Relaxed structures: K2Sb2ZrS6

One point defect at a time was put into K2Sb2ZrS6: Sb vacancy; S-on-Sb antisite; Sb interstitial. The perfect cell has 33 atoms. Its lattice was held, and the atoms relaxed.

A neutral Sb vacancy in K2Sb2ZrS6 (P-3), 33-atom cell, spin-polarized, relaxed in PBEsol:
{"group": "R3", "cell": {"a": 11.727, "c": 22.016}, "sites": [["K", "3a", 0, 0, 0.1667], ["K", "3a", 0, 0, 0.5149], ["K", "3a", 0, 0, 0.8186], ["K", "9b", 0, 0.6804, 0.1668], ["S", "9b", 0.0885, 0.5403, 0.4004], ["S", "9b", 0.0916, 0.5392, 0.0688], ["S", "9b", 0.1021, 0.2175, 0.0589], ["S", "9b", 0.2058, 0.4251, 0.5981], ["S", "9b", 0.2069, 0.4218, 0.2665], ["S", "9b", 0.2173, 0.1019, 0.2747], ["Sb", "3a", 0, 0, 0.3377], ["Sb", "3a", 0, 0, 0.9958], ["Sb", "9b", 0.0141, 0.6668, 0.3335], ["Zr", "9b", 0.0001, 0.3246, 0.6668]]}

A neutral S-on-Sb antisite in K2Sb2ZrS6 (P-3), 33-atom cell, spin-polarized, relaxed in PBEsol:
{"group": "R3", "cell": {"a": 11.727, "c": 22.016}, "sites": [["K", "3a", 0, 0, 0.1549], ["K", "3a", 0, 0, 0.4858], ["K", "3a", 0, 0, 0.813], ["K", "9b", 0.0056, 0.6716, 0.8472], ["S", "3a", 0, 0, 0.6303], ["S", "9b", 0.0755, 0.5386, 0.4028], ["S", "9b", 0.0772, 0.5366, 0.0697], ["S", "9b", 0.0787, 0.5378, 0.7352], ["S", "9b", 0.1937, 0.4602, 0.9322], ["S", "9b", 0.2031, 0.4574, 0.5998], ["S", "9b", 0.2054, 0.0776, 0.5999], ["Sb", "3a", 0, 0, 0.3266], ["Sb", "3a", 0, 0, 0.9936], ["Sb", "9b", 0.0005, 0.6687, 0.6745], ["Zr", "9b", 0.0031, 0.3337, 0.6707]]}

A neutral Sb interstitial in K2Sb2ZrS6 (P-3), 33-atom cell, relaxed in PBEsol:
34
Lattice="3.3852 -5.8633 7.3385 6.7704 0 -7.3385 3.3852 5.8633 7.3385" pbc="T T T"
Zr 6.764 0.006 -7.248
Sb 6.692 0.282 -3.244
S 4.705 0.148 -1.538
S 7.935 1.815 -1.456
S 7.675 -2.149 -1.33
Zr 6.836 -0.084 -0.093
Sb 3.345 1.945 0.025
Sb 6.816 -3.996 0.141
Sb 10.161 -1.974 0.083
Sb 3.439 -1.908 0.216
Sb 6.776 3.864 0.258
S 9.296 -3.878 1.504
S 8.914 -0.224 1.455
S 5.922 1.804 1.499
S 5.558 -1.671 1.553
S 2.05 -0.12 1.663
S 8.961 4.262 1.728
K 6.754 -3.875 3.581
K 10.076 1.918 3.631
K 3.466 2.014 3.59
K 3.372 -1.932 3.941
K 10.122 -1.894 3.893
K 6.708 3.788 3.96
S 4.624 -4.179 5.932
S 7.707 -1.923 6.015
S 11.396 0.152 6.025
S 4.682 0.278 5.975
S 4.268 3.968 5.989
S 7.991 1.779 6.091
Sb 3.465 1.992 7.396
Zr 6.791 -0.016 7.458
S 5.568 -1.829 8.833
S 5.802 1.937 8.878
S 8.785 -0.3 8.995
